Relaxed structures: TaNb2VN4

Hydrostatic pressure was applied to TaNb2VN4. The atoms and the lattice relaxed at each pressure.

TaNb2VN4 (R3m), unstable to distortion according to a learned potential, relaxed in SCAN (VASP):
{"group": "R3m", "cell": {"a": 3.093, "c": 29.987}, "sites": [["N", "3a", 0, 0, 0.2564], ["N", "3a", 0, 0, 0.502], ["N", "3a", 0, 0, 0.7454], ["N", "3a", 0, 0, 0.9989], ["Nb", "3a", 0, 0, 0.123], ["Nb", "3a", 0, 0, 0.8794], ["Ta", "3a", 0, 0, 0.373], ["V", "3a", 0, 0, 0.6218]]}

TaNb2VN4 (R3m), at 1.5 GPa, relaxed in PBE (VASP):
{"group": "R3m", "cell": {"a": 3.08, "c": 30.017}, "sites": [["N", "3a", 0, 0, 0.0027], ["N", "3a", 0, 0, 0.2528], ["N", "3a", 0, 0, 0.498], ["N", "3a", 0, 0, 0.7455], ["Nb", "3a", 0, 0, 0.1217], ["Nb", "3a", 0, 0, 0.8752], ["Ta", "3a", 0, 0, 0.6276], ["V", "3a", 0, 0, 0.3765]]}

TaNb2VN4 (R3m), at 1.5 GPa, relaxed in SCAN (VASP):
{"group": "R3m", "cell": {"a": 3.083, "c": 30.018}, "sites": [["N", "3a", 0, 0, 0.0016], ["N", "3a", 0, 0, 0.2546], ["N", "3a", 0, 0, 0.4979], ["N", "3a", 0, 0, 0.7437], ["Nb", "3a", 0, 0, 0.1207], ["Nb", "3a", 0, 0, 0.8765], ["Ta", "3a", 0, 0, 0.6274], ["V", "3a", 0, 0, 0.3776]]}

TaNb2VN4 (R3m), at 3 GPa, relaxed in PBE (VASP):
{"group": "R3m", "cell": {"a": 3.077, "c": 29.941}, "sites": [["N", "3a", 0, 0, 0.0027], ["N", "3a", 0, 0, 0.2527], ["N", "3a", 0, 0, 0.498], ["N", "3a", 0, 0, 0.7454], ["Nb", "3a", 0, 0, 0.1217], ["Nb", "3a", 0, 0, 0.8752], ["Ta", "3a", 0, 0, 0.6276], ["V", "3a", 0, 0, 0.3767]]}

TaNb2VN4 (R3m), at 3 GPa, relaxed in SCAN (VASP):
{"group": "R3m", "cell": {"a": 3.075, "c": 29.999}, "sites": [["N", "3a", 0, 0, 0.002], ["N", "3a", 0, 0, 0.2546], ["N", "3a", 0, 0, 0.4979], ["N", "3a", 0, 0, 0.7439], ["Nb", "3a", 0, 0, 0.1208], ["Nb", "3a", 0, 0, 0.8762], ["Ta", "3a", 0, 0, 0.6277], ["V", "3a", 0, 0, 0.3769]]}

TaNb2VN4 (R3m), at 4.5 GPa, relaxed in PBE (VASP):
{"group": "R3m", "cell": {"a": 3.069, "c": 29.935}, "sites": [["N", "3a", 0, 0, 0.2545], ["N", "3a", 0, 0, 0.5019], ["N", "3a", 0, 0, 0.7473], ["N", "3a", 0, 0, 0.9971], ["Nb", "3a", 0, 0, 0.1249], ["Nb", "3a", 0, 0, 0.8782], ["Ta", "3a", 0, 0, 0.3723], ["V", "3a", 0, 0, 0.6238]]}

TaNb2VN4 (R3m), at 4.5 GPa, relaxed in SCAN (VASP):
{"group": "R3m", "cell": {"a": 3.07, "c": 29.961}, "sites": [["N", "3a", 0, 0, 0.0021], ["N", "3a", 0, 0, 0.2546], ["N", "3a", 0, 0, 0.4979], ["N", "3a", 0, 0, 0.7439], ["Nb", "3a", 0, 0, 0.1209], ["Nb", "3a", 0, 0, 0.8761], ["Ta", "3a", 0, 0, 0.6278], ["V", "3a", 0, 0, 0.3766]]}
